Relaxed structures: CdSiP2

In CdSiP2, one Cd atom in 10 was replaced by V, Ni or Se. All runs used one cell of 40 atoms, in which the atoms and the lattice relaxed.

V substituting for Cd in CdSiP2 (I-42d), 1 in 10, spin-polarized, relaxed in r2SCAN:
{"group": "I-4", "cell": {"a": 12.714, "c": 10.434}, "sites": [["Cd", "2c", 0, 0.5, 0.25], ["Cd", "8g", 0.0986, 0.804, 0.7437], ["Cd", "8g", 0.0997, 0.3, 0.9996], ["P", "8g", 0.031, 0.6406, 0.6246], ["P", "8g", 0.0367, 0.1642, 0.3861], ["P", "8g", 0.0592, 0.1315, 0.8743], ["P", "8g", 0.0683, 0.6598, 0.1265], ["P", "8g", 0.2337, 0.2433, 0.6278], ["Si", "2a", 0, 0, 0], ["Si", "2d", 0, 0.5, 0.75], ["Si", "8g", 0.1002, 0.8004, 0.2522], ["Si", "8g", 0.1018, 0.3006, 0.5014], ["V", "2b", 0, 0, 0.5]]}

V substituting for Cd in CdSiP2 (I-42d), 1 in 10, spin-polarized, relaxed in PBEsol:
{"group": "I-4", "cell": {"a": 12.594, "c": 10.447}, "sites": [["Cd", "2c", 0, 0.5, 0.25], ["Cd", "8g", 0.0979, 0.8055, 0.7418], ["Cd", "8g", 0.0999, 0.3, 0.9996], ["P", "8g", 0.0323, 0.6414, 0.6246], ["P", "8g", 0.0362, 0.1622, 0.3888], ["P", "8g", 0.0587, 0.1328, 0.8742], ["P", "8g", 0.0668, 0.6591, 0.1265], ["P", "8g", 0.2359, 0.2447, 0.6291], ["Si", "2a", 0, 0, 0], ["Si", "2d", 0, 0.5, 0.75], ["Si", "8g", 0.1002, 0.8004, 0.2525], ["Si", "8g", 0.1026, 0.3008, 0.5021], ["V", "2b", 0, 0, 0.5]]}

V substituting for Cd in CdSiP2 (I-42d), 1 in 10, spin-polarized, relaxed in r2SCAN+rVV10:
{"group": "I-4", "cell": {"a": 12.679, "c": 10.394}, "sites": [["Cd", "2c", 0, 0.5, 0.25], ["Cd", "8g", 0.0986, 0.8043, 0.7433], ["Cd", "8g", 0.0998, 0.3, 0.9995], ["P", "8g", 0.0312, 0.6407, 0.6247], ["P", "8g", 0.0367, 0.1642, 0.3865], ["P", "8g", 0.0592, 0.1317, 0.8742], ["P", "8g", 0.068, 0.6597, 0.1265], ["P", "8g", 0.2341, 0.2436, 0.628], ["Si", "2a", 0, 0, 0], ["Si", "2d", 0, 0.5, 0.75], ["Si", "8g", 0.1002, 0.8004, 0.2523], ["Si", "8g", 0.102, 0.3007, 0.5014], ["V", "2b", 0, 0, 0.5]]}

Ni substituting for Cd in CdSiP2 (I-42d), 1 in 10, relaxed in r2SCAN:
{"group": "I-4", "cell": {"a": 12.657, "c": 10.367}, "sites": [["Cd", "2c", 0, 0.5, 0.25], ["Cd", "8g", 0.0979, 0.3007, 0.9994], ["Cd", "8g", 0.0984, 0.8058, 0.7402], ["Ni", "2b", 0, 0, 0.5], ["P", "8g", 0.0297, 0.6405, 0.6231], ["P", "8g", 0.0363, 0.1548, 0.3988], ["P", "8g", 0.0588, 0.1317, 0.8733], ["P", "8g", 0.0694, 0.6613, 0.131], ["P", "8g", 0.2354, 0.2446, 0.6281], ["Si", "2a", 0, 0, 0], ["Si", "2d", 0, 0.5, 0.75], ["Si", "8g", 0.0994, 0.8037, 0.2586], ["Si", "8g", 0.1034, 0.2993, 0.4997]]}

Ni substituting for Cd in CdSiP2 (I-42d), 1 in 10, relaxed in PBEsol:
{"group": "I-4", "cell": {"a": 12.55, "c": 10.371}, "sites": [["Cd", "2c", 0, 0.5, 0.25], ["Cd", "8g", 0.098, 0.3008, 0.999], ["Cd", "8g", 0.0982, 0.8063, 0.7402], ["Ni", "2b", 0, 0, 0.5], ["P", "8g", 0.0308, 0.6415, 0.6232], ["P", "8g", 0.0369, 0.153, 0.3995], ["P", "8g", 0.0584, 0.1329, 0.8731], ["P", "8g", 0.0678, 0.6608, 0.1308], ["P", "8g", 0.2372, 0.2453, 0.6284], ["Si", "2a", 0, 0, 0], ["Si", "2d", 0, 0.5, 0.75], ["Si", "8g", 0.0988, 0.8036, 0.259], ["Si", "8g", 0.1039, 0.2992, 0.4994]]}

Ni substituting for Cd in CdSiP2 (I-42d), 1 in 10, relaxed in r2SCAN+rVV10:
{"group": "I-4", "cell": {"a": 12.622, "c": 10.326}, "sites": [["Cd", "2c", 0, 0.5, 0.25], ["Cd", "8g", 0.0979, 0.3007, 0.9991], ["Cd", "8g", 0.0984, 0.806, 0.74], ["Ni", "2b", 0, 0, 0.5], ["P", "8g", 0.0297, 0.6407, 0.6231], ["P", "8g", 0.0364, 0.1546, 0.3991], ["P", "8g", 0.0587, 0.1319, 0.8732], ["P", "8g", 0.069, 0.6614, 0.1311], ["P", "8g", 0.2358, 0.2448, 0.6282], ["Si", "2a", 0, 0, 0], ["Si", "2d", 0, 0.5, 0.75], ["Si", "8g", 0.0993, 0.8038, 0.2589], ["Si", "8g", 0.1036, 0.2994, 0.4996]]}

Ni substituting for Cd in CdSiP2 (I-42d), 1 in 10, relaxed in HSE06:
{"group": "I-4", "cell": {"a": 12.679, "c": 10.334}, "sites": [["Cd", "2b", 0, 0, 0.5], ["Cd", "8g", 0.0982, 0.3063, 0.0113], ["Cd", "8g", 0.0985, 0.8, 0.751], ["Ni", "2c", 0, 0.5, 0.25], ["P", "8g", 0.0297, 0.14, 0.1269], ["P", "8g", 0.0363, 0.6575, 0.3502], ["P", "8g", 0.0588, 0.6312, 0.8775], ["P", "8g", 0.0688, 0.1618, 0.6191], ["P", "8g", 0.2353, 0.7452, 0.1213], ["Si", "2a", 0, 0, 0], ["Si", "2d", 0, 0.5, 0.75], ["Si", "8g", 0.0993, 0.3035, 0.4908], ["Si", "8g", 0.1038, 0.8008, 0.2495]]}

Se substituting for Cd in CdSiP2 (I-42d), 1 in 10, relaxed in r2SCAN:
40
Lattice="2.8538 8.6806 5.1509 -8.6017 2.8741 5.2058 8.5462 -2.8614 5.1058" pbc="T T T"
Si 2.908 0.066 2.518
Cd 0.018 2.909 2.588
P 4.309 -1.118 3.822
P 1.453 1.196 3.851
P -1.4 4.616 3.923
Si -0.047 0.026 5.083
Si 5.731 0.041 5.107
Cd 2.944 2.887 5.064
Cd -2.909 2.91 5.167
Si 0.025 5.849 5.186
Cd 2.905 8.593 5.315
P 6.872 -1.387 6.4
P -1.23 1.42 6.426
P 4.559 1.436 6.427
P 1.095 4.159 6.419
P -1.198 7.311 6.397
P -4.514 4.416 6.492
P 4.592 7.217 6.606
Si 5.77 2.887 7.632
Cd 2.745 0.054 7.683
Si -0.079 8.796 7.719
Si -0.118 2.814 7.787
Cd -2.839 5.89 7.76
Se 2.475 5.248 7.927
P 4.218 3.981 8.899
P 1.334 7.621 8.944
P -1.461 4.11 9.029
P 10.02 4.116 9.001
P -1.518 9.928 9.029
P 1.335 1.68 9.072
P -4.286 7.557 9.085
Cd 5.606 5.86 10.128
Si 2.78 2.89 10.308
Cd 0.027 5.848 10.262
Si -2.891 8.769 10.398
P 3.953 7.246 11.526
P 1.648 4.37 11.594
P -1.703 7.241 11.585
Si 2.818 5.813 12.872
Cd -0.046 8.676 12.921

Se substituting for Cd in CdSiP2 (I-42d), 1 in 10, relaxed in PBEsol:
40
Lattice="2.8325 8.5802 5.149 -8.5414 2.8445 5.2001 8.4931 -2.8387 5.1154" pbc="T T T"
Si 2.894 0.066 2.514
Cd 0.033 2.867 2.587
P 4.282 -1.133 3.819
P 1.458 1.201 3.861
P -1.376 4.534 3.913
Si -0.033 0.014 5.079
Si 5.694 0.028 5.11
Cd 2.922 2.868 5.099
Cd -2.88 2.883 5.163
Si 0.022 5.785 5.179
Cd 2.904 8.491 5.314
P 6.856 -1.384 6.404
P -1.242 1.389 6.414
P 4.514 1.409 6.435
P 1.087 4.126 6.422
P -1.217 7.232 6.387
P -4.465 4.371 6.475
P 4.523 7.101 6.646
Si 5.745 2.841 7.643
Cd 2.733 0.048 7.684
Si -0.088 8.698 7.705
Si -0.12 2.773 7.781
Cd -2.824 5.824 7.752
Se 2.423 5.239 7.962
P 4.22 3.953 8.9
P 1.31 7.501 8.942
P -1.457 4.078 9.019
P 9.962 4.086 9.01
P -1.509 9.835 9.031
P 1.331 1.639 9.07
P -4.255 7.452 9.082
Cd 5.574 5.781 10.127
Si 2.777 2.864 10.29
Cd 0.017 5.756 10.273
Si -2.875 8.669 10.403
P 3.954 7.153 11.528
P 1.628 4.312 11.592
P -1.669 7.152 11.576
Si 2.805 5.739 12.877
Cd -0.043 8.563 12.918

Se substituting for Cd in CdSiP2 (I-42d), 1 in 10, relaxed in r2SCAN+rVV10:
40
Lattice="2.8484 8.6614 5.1244 -8.5818 2.8689 5.1752 8.5296 -2.8558 5.0808" pbc="T T T"
Si 2.906 0.07 2.506
Cd 0.022 2.902 2.576
P 4.304 -1.116 3.803
P 1.454 1.198 3.834
P -1.391 4.602 3.904
Si -0.046 0.022 5.05
Cd 2.94 2.883 5.042
Si 5.722 0.042 5.081
Cd -2.901 2.905 5.138
Si 0.026 5.837 5.161
Cd 2.902 8.569 5.3
P 6.862 -1.383 6.369
P -1.231 1.411 6.387
P 4.549 1.43 6.397
P 1.091 4.149 6.383
P -1.202 7.301 6.356
P -4.498 4.412 6.455
P 4.578 7.194 6.595
Cd 2.736 0.056 7.638
Si 5.765 2.876 7.594
Si -0.119 2.803 7.745
Cd -2.83 5.883 7.719
Si -0.086 8.781 7.676
Se 2.476 5.243 7.878
P 4.215 3.972 8.846
P 1.334 7.6 8.88
P 1.331 1.671 9.028
P -1.455 4.107 8.978
P 10.004 4.11 8.959
P -4.275 7.54 9.039
P -1.52 9.913 8.984
Cd 5.591 5.846 10.062
Cd 0.033 5.837 10.201
Si 2.777 2.885 10.251
Si -2.886 8.75 10.35
P 1.645 4.362 11.531
P -1.69 7.223 11.52
P 3.949 7.228 11.461
Si 2.816 5.8 12.804
Cd -0.043 8.654 12.857

Se substituting for Cd in CdSiP2 (I-42d), 1 in 10, relaxed in HSE06:
40
Lattice="2.8455 8.6896 5.1585 -8.5901 2.8803 5.2155 8.5294 -2.8608 5.1028" pbc="T T T"
Si 2.896 0.068 2.518
Cd 0.012 2.92 2.591
P 4.298 -1.112 3.821
P 1.444 1.199 3.851
P -1.401 4.628 3.938
Si -0.059 0.036 5.087
Si 5.72 0.045 5.106
Cd 2.943 2.883 5.056
Cd -2.91 2.916 5.178
Si 0.028 5.857 5.203
Cd 2.89 8.597 5.333
P 6.852 -1.383 6.402
P -1.231 1.429 6.437
P 4.551 1.437 6.43
P 1.102 4.152 6.43
P -1.196 7.323 6.408
P -4.516 4.425 6.504
P 4.578 7.218 6.622
Si 5.76 2.891 7.629
Cd 2.731 0.06 7.689
Si -0.087 8.811 7.739
Si -0.122 2.821 7.8
Cd -2.838 5.9 7.769
Se 2.491 5.224 7.927
P 4.195 3.976 8.897
P 1.345 7.637 8.933
P -1.46 4.121 9.04
P 9.999 4.12 9.005
P -1.526 9.945 9.045
P 1.324 1.685 9.084
P -4.283 7.571 9.095
Cd 5.585 5.874 10.133
Si 2.76 2.897 10.319
Cd 0.032 5.878 10.255
Si -2.895 8.784 10.414
P 3.935 7.262 11.534
P 1.636 4.386 11.599
P -1.705 7.255 11.594
Si 2.807 5.827 12.881
Cd -0.055 8.692 12.939
